Relaxed structures: GdN

In GdN, every N atom was replaced by P or As. Each began in the structure of GdN, and the atoms and the lattice relaxed within its symmetry.

GdAs (Fm-3m), spin-polarized, relaxed in PBEsol (VASP):
{"group": "Fm-3m", "cell": {"a": 5.807}, "sites": [["As", "4b", 0, 0, 0.5], ["Gd", "4a", 0, 0, 0]]}
